Computed properties of CsClI6 (R-3m)

This crystal was derived from CsClF6 (R-3) by replacing F by I.

Method
Our DFT code relaxed the cell in PBEsol, with our DFT code's soft PAW datasets, plane waves to 420 eV, Gaussian smearing of 0.02 eV. That geometry also served for the hybrid HSE06 (VASP). A copy was also relaxed with the machine-learned potential PET-MAD-S 1.6.

Computing times, on virtual CPUs of a shared AMD EPYC server
Method | k-points | One run
PBEsol (our DFT code) | 4×4×4 | 27 s on 1 CPU
r2SCAN (our DFT code) | 4×4×4 | 27 s on 1 CPU
HSE06 (VASP) | 2×2×2 | not given
HSE12 (VASP) | 2×2×2 | not given
PET-MAD-S 1.6 | n/a | under 1 s on 1 CPU
One run is the wall time to compute the 8-atom cell from scratch, at fixed geometry with those k-points, plus any analysis of its bands, orbitals and charges, which differs between methods.

An atom moved by 1.0 Å as the cell relaxed, so its bonds may not be those that it was built with. The cell's proportions changed by 24% as it relaxed. A machine-learned potential finds that this structure, once disturbed, distorts and gains at least 65 meV per atom. Spin-orbit coupling is left out of the properties listed below, though the crystal holds I. The formation energy's elemental references include the I2 molecule.

Structure
The crystal is trigonal, R-3m (No. 166, hexagonal axes), with a = 11.491 Å, c = 9.262 Å. Its sites are I 18h (0.2501, 0.1250, 0.285); Cl 3b (0, 0, 1/2); Cs 3a (0, 0, 0).

Properties
Property | Method and value
Band gap (eV) | PBEsol gives 0.65, HSE06 gives 1.75
Formation energy (eV/atom) | PBEsol gives −0.655, PET-MAD-S 1.6 gives −0.675
Volume per atom (Å³) | PBEsol gives 44.13, PET-MAD-S 1.6 gives 46.71
Bulk modulus (GPa) | PBEsol gives 10, PET-MAD-S 1.6 gives 9
Harmonic-mean electron mass (m_e) | PBEsol gives 0.299
Harmonic-mean hole mass (m_e) | PBEsol gives 1.31

In PBEsol the gap is indirect; the valence edge is mainly I p; the conduction edge is mainly I p. Local-orbital LDA in the program SIESTA disagrees on the formation energy, giving −0.925 eV/atom. MS1 in the program VASP has no result, as it relaxes the crystal to another structure.

Stability
At 0 K, PBEsol finds it unstable, with imaginary vibration at the zone centre (down to 73i cm⁻¹).